Relaxed structures: LaCo2P2

The amount of Ni in LaCo2P2 was varied, by putting it in place of one Co atom in cells of 25 and 10 atoms. In each cell the atoms and the lattice relaxed.

LaCo2P2 (I4/mmm), spin-polarized, relaxed in LDA (GPAW) (doubtful):
{"group": "I4/mmm", "cell": {"a": 3.667, "c": 11.248}, "sites": [["Co", "4d", 0, 0.5, 0.25], ["La", "2a", 0, 0, 0], ["P", "4e", 0, 0, 0.3542]]}

Ni substituting for Co in LaCo2P2 (I4/mmm), 10% Ni, spin-polarized, relaxed in PBEsol (VASP):
{"group": "I-4", "cell": {"a": 8.369, "c": 10.997}, "sites": [["Co", "2d", 0, 0.5, 0.75], ["Co", "8g", 0.0998, 0.2008, 0.2504], ["Co", "8g", 0.0999, 0.2001, 0.7499], ["La", "2a", 0, 0, 0], ["La", "8g", 0.0994, 0.7002, 0.4997], ["Ni", "2c", 0, 0.5, 0.25], ["P", "4e", 0, 0, 0.3536], ["P", "8g", 0.1003, 0.7002, 0.8535], ["P", "8g", 0.1011, 0.7028, 0.1436]]}

Ni substituting for Co in LaCo2P2 (I4/mmm), 25% Ni, spin-polarized, relaxed in PBEsol (VASP):
10
Lattice="-3.7677 3.7677 0 -3.7682 -3.7682 0 -1.8841 -1.8841 5.4371" pbc="T T T"
La -3.77 0.002 0
La -3.766 3.766 0
P -5.635 -1.885 1.575
P -1.902 -1.883 1.575
Co -3.768 -1.884 2.719
Co -5.652 0 2.719
Co -1.884 0 2.719
Ni -3.768 1.884 2.719
P -3.769 -3.751 3.862
P -3.767 -0.018 3.862

Ni substituting for Co in LaCo2P2 (I4/mmm), 25% Ni, spin-polarized, relaxed in LDA (GPAW) (doubtful):
10
Lattice="-3.7095 3.7095 0 -3.7111 -3.7111 0 -1.8555 -1.8555 5.5142" pbc="T T T"
La -3.711 0 0
La -3.709 3.709 0
P -5.554 -1.857 1.6
P -1.867 -1.855 1.6
Co -3.711 -1.856 2.757
Co -5.565 -0.001 2.757
Co -1.855 0 2.757
Ni -3.71 1.854 2.757
P -3.712 -3.699 3.914
P -3.71 -0.013 3.914
